Relaxed structures: Hf2Nb4CN5

One point defect at a time was put into Hf2Nb4CN5: N-on-C antisite; Hf vacancy (next to 6 N). The perfect cell has 48 atoms. Its lattice was held, and the atoms relaxed.

Hf2Nb4CN5 (P3m1), relaxed in r2SCAN:
{"group": "P3m1", "cell": {"a": 3.045, "c": 16.543}, "sites": [["C", "1a", 0, 0, 0.3305], ["Hf", "1b", "1/3", "2/3", 0.4142], ["Hf", "1c", "2/3", "1/3", 0.5825], ["N", "1a", 0, 0, 0.0001], ["N", "1a", 0, 0, 0.1648], ["N", "1a", 0, 0, 0.5016], ["N", "1a", 0, 0, 0.6694], ["N", "1a", 0, 0, 0.8334], ["Nb", "1b", "1/3", "2/3", 0.084], ["Nb", "1b", "1/3", "2/3", 0.7501], ["Nb", "1c", "2/3", "1/3", 0.2524], ["Nb", "1c", "2/3", "1/3", 0.917]]}

Hf2Nb4CN5 (P3m1), relaxed in PBEsol:
{"group": "P3m1", "cell": {"a": 3.031, "c": 16.375}, "sites": [["C", "1a", 0, 0, 0.6704], ["Hf", "1b", "1/3", "2/3", 0.417], ["Hf", "1c", "2/3", "1/3", 0.5857], ["N", "1a", 0, 0, 0.166], ["N", "1a", 0, 0, 0.3296], ["N", "1a", 0, 0, 0.4981], ["N", "1a", 0, 0, 0.836], ["N", "1a", 0, 0, 0], ["Nb", "1b", "1/3", "2/3", 0.0828], ["Nb", "1b", "1/3", "2/3", 0.7487], ["Nb", "1c", "2/3", "1/3", 0.2492], ["Nb", "1c", "2/3", "1/3", 0.9165]]}

A neutral N-on-C antisite in Hf2Nb4CN5 (P3m1), 48-atom cell, relaxed in r2SCAN:
{"group": "P3m1", "cell": {"a": 6.091, "c": 16.543}, "sites": [["C", "3d", 0.5001, 0.0002, 0.3307], ["Hf", "1b", "1/3", "2/3", 0.5821], ["Hf", "1c", "2/3", "1/3", 0.4149], ["Hf", "3d", 0.1669, 0.3338, 0.4154], ["Hf", "3d", 0.334, 0.167, 0.582], ["N", "1a", 0, 0, 0.0002], ["N", "1a", 0, 0, 0.1657], ["N", "1a", 0, 0, 0.3315], ["N", "1a", 0, 0, 0.4999], ["N", "1a", 0, 0, 0.669], ["N", "1a", 0, 0, 0.8333], ["N", "3d", 0.0002, 0.5001, 0.8334], ["N", "3d", 0.0002, 0.5001, 0.0001], ["N", "3d", 0.0015, 0.5007, 0.5015], ["N", "3d", 0.5, 0, 0.6691], ["N", "3d", 0.5011, 0.0022, 0.1652], ["Nb", "1b", "1/3", "2/3", 0.2524], ["Nb", "1b", "1/3", "2/3", 0.9171], ["Nb", "1c", "2/3", "1/3", 0.0837], ["Nb", "1c", "2/3", "1/3", 0.7501], ["Nb", "3d", 0.1666, 0.3331, 0.0841], ["Nb", "3d", 0.1667, 0.3333, 0.75], ["Nb", "3d", 0.3333, 0.1667, 0.9169], ["Nb", "3d", 0.3343, 0.1671, 0.2516]]}

A neutral N-on-C antisite in Hf2Nb4CN5 (P3m1), 48-atom cell, relaxed in PBEsol:
{"group": "P3m1", "cell": {"a": 6.062, "c": 16.375}, "sites": [["C", "3d", 0.5001, 0.0002, 0.3298], ["Hf", "1b", "1/3", "2/3", 0.5827], ["Hf", "1c", "2/3", "1/3", 0.4149], ["Hf", "3d", 0.1668, 0.3337, 0.4152], ["Hf", "3d", 0.3337, 0.1668, 0.5826], ["N", "1a", 0, 0, 0.0001], ["N", "1a", 0, 0, 0.1649], ["N", "1a", 0, 0, 0.3303], ["N", "1a", 0, 0, 0.5004], ["N", "1a", 0, 0, 0.67], ["N", "1a", 0, 0, 0.8339], ["N", "3d", 0.0002, 0.5001, 0.8339], ["N", "3d", 0.0002, 0.5001, 0.0001], ["N", "3d", 0.0013, 0.5006, 0.5017], ["N", "3d", 0.5, 0.0001, 0.6701], ["N", "3d", 0.5011, 0.0021, 0.1645], ["Nb", "1b", "1/3", "2/3", 0.2512], ["Nb", "1b", "1/3", "2/3", 0.9173], ["Nb", "1c", "2/3", "1/3", 0.0833], ["Nb", "1c", "2/3", "1/3", 0.7508], ["Nb", "3d", 0.1666, 0.3332, 0.0836], ["Nb", "3d", 0.1666, 0.3333, 0.7507], ["Nb", "3d", 0.3334, 0.1667, 0.9171], ["Nb", "3d", 0.3338, 0.1669, 0.2507]]}

A neutral Hf vacancy (next to 6 N) in Hf2Nb4CN5 (P3m1), 48-atom cell, relaxed in r2SCAN:
{"group": "P3m1", "cell": {"a": 6.091, "c": 16.543}, "sites": [["C", "1c", "2/3", "1/3", 0.3327], ["C", "3d", 0.1661, 0.3323, 0.3301], ["Hf", "1b", "1/3", "2/3", 0.4122], ["Hf", "3d", 0.0107, 0.5053, 0.5838], ["Hf", "3d", 0.3287, 0.1644, 0.4171], ["N", "1c", "2/3", "1/3", 0.1658], ["N", "1c", "2/3", "1/3", 0.5043], ["N", "1c", "2/3", "1/3", 0.6665], ["N", "1c", "2/3", "1/3", 0.8323], ["N", "1c", "2/3", "1/3", 0.9998], ["N", "3d", 0.1652, 0.3304, 0.833], ["N", "3d", 0.1667, 0.3334, 0.1652], ["N", "3d", 0.1668, 0.3336, 0.9997], ["N", "3d", 0.1725, 0.345, 0.6703], ["N", "3d", 0.1728, 0.3456, 0.4993], ["Nb", "1a", 0, 0, 0.2536], ["Nb", "1a", 0, 0, 0.9159], ["Nb", "1b", "1/3", "2/3", 0.0842], ["Nb", "1b", "1/3", "2/3", 0.7515], ["Nb", "3d", 0.3307, 0.1653, 0.7464], ["Nb", "3d", 0.3333, 0.1666, 0.0839], ["Nb", "3d", 0.5006, 0.0012, 0.9162], ["Nb", "3d", 0.501, 0.002, 0.2543]]}

A neutral Hf vacancy (next to 6 N) in Hf2Nb4CN5 (P3m1), 48-atom cell, relaxed in PBEsol:
{"group": "P3m1", "cell": {"a": 6.062, "c": 16.375}, "sites": [["C", "1c", "2/3", "1/3", 0.3317], ["C", "3d", 0.1661, 0.3322, 0.3294], ["Hf", "1b", "1/3", "2/3", 0.4122], ["Hf", "3d", 0.0096, 0.5048, 0.5839], ["Hf", "3d", 0.329, 0.1645, 0.4173], ["N", "1c", "2/3", "1/3", 0.1649], ["N", "1c", "2/3", "1/3", 0.5042], ["N", "1c", "2/3", "1/3", 0.6678], ["N", "1c", "2/3", "1/3", 0.8326], ["N", "1c", "2/3", "1/3", 0.9998], ["N", "3d", 0.1651, 0.3301, 0.8336], ["N", "3d", 0.1667, 0.3334, 0.1645], ["N", "3d", 0.1668, 0.3335, 0.9997], ["N", "3d", 0.1718, 0.3435, 0.6714], ["N", "3d", 0.172, 0.344, 0.4999], ["Nb", "1a", 0, 0, 0.2526], ["Nb", "1a", 0, 0, 0.9162], ["Nb", "1b", "1/3", "2/3", 0.0838], ["Nb", "1b", "1/3", "2/3", 0.7523], ["Nb", "3d", 0.3308, 0.1654, 0.7471], ["Nb", "3d", 0.3333, 0.1667, 0.0835], ["Nb", "3d", 0.5006, 0.0011, 0.9163], ["Nb", "3d", 0.5009, 0.0018, 0.2532]]}
